Relaxed structures: ZrN

Biaxial strain was applied to ZrN in the (001) plane. Positive strain is tensile. The atoms and the rest of the lattice relaxed, so that the only stress is the imposed one.

ZrN (Fm-3m), relaxed in rSCAN (GPAW):
{"group": "Fm-3m", "cell": {"a": 4.573}, "sites": [["N", "4a", 0, 0, 0], ["Zr", "4b", 0, 0, 0.5]]}

ZrN (Fm-3m), -1.2% biaxial strain in the (001) plane, relaxed in r2SCAN (VASP):
{"group": "I4/mmm", "cell": {"a": 3.205, "c": 4.612}, "sites": [["N", "2a", 0, 0, 0], ["Zr", "2b", 0, 0, 0.5]]}

ZrN (Fm-3m), -1.2% biaxial strain in the (001) plane, relaxed in PBEsol (VASP):
{"group": "I4/mmm", "cell": {"a": 3.182, "c": 4.576}, "sites": [["N", "2a", 0, 0, 0], ["Zr", "2b", 0, 0, 0.5]]}

ZrN (Fm-3m), -1.2% biaxial strain in the (001) plane, relaxed in rSCAN (GPAW):
{"group": "I4/mmm", "cell": {"a": 3.195, "c": 4.596}, "sites": [["N", "2a", 0, 0, 0], ["Zr", "2b", 0, 0, 0.5]]}

ZrN (Fm-3m), +1.2% biaxial strain in the (001) plane, relaxed in r2SCAN (VASP):
{"group": "I4/mmm", "cell": {"a": 3.283, "c": 4.566}, "sites": [["N", "2a", 0, 0, 0], ["Zr", "2b", 0, 0, 0.5]]}

ZrN (Fm-3m), +1.2% biaxial strain in the (001) plane, relaxed in rSCAN (GPAW):
{"group": "I4/mmm", "cell": {"a": 3.272, "c": 4.55}, "sites": [["N", "2a", 0, 0, 0], ["Zr", "2b", 0, 0, 0.5]]}

ZrN (Fm-3m), +2.4% biaxial strain in the (001) plane, relaxed in r2SCAN (VASP):
{"group": "I4/mmm", "cell": {"a": 3.322, "c": 4.544}, "sites": [["N", "2a", 0, 0, 0], ["Zr", "2b", 0, 0, 0.5]]}

ZrN (Fm-3m), +2.4% biaxial strain in the (001) plane, relaxed in rSCAN (GPAW):
{"group": "I4/mmm", "cell": {"a": 3.311, "c": 4.529}, "sites": [["N", "2a", 0, 0, 0], ["Zr", "2b", 0, 0, 0.5]]}

ZrN (Fm-3m), +2.4% biaxial strain in the (001) plane, other dimensions held, relaxed in r2SCAN (VASP):
{"group": "I4/mmm", "cell": {"a": 3.322, "c": 4.588}, "sites": [["N", "2a", 0, 0, 0], ["Zr", "2b", 0, 0, 0.5]]}

ZrN (Fm-3m), +2.4% biaxial strain in the (001) plane, other dimensions held, relaxed in rSCAN (GPAW):
{"group": "I4/mmm", "cell": {"a": 3.311, "c": 4.573}, "sites": [["N", "2a", 0, 0, 0], ["Zr", "2b", 0, 0, 0.5]]}
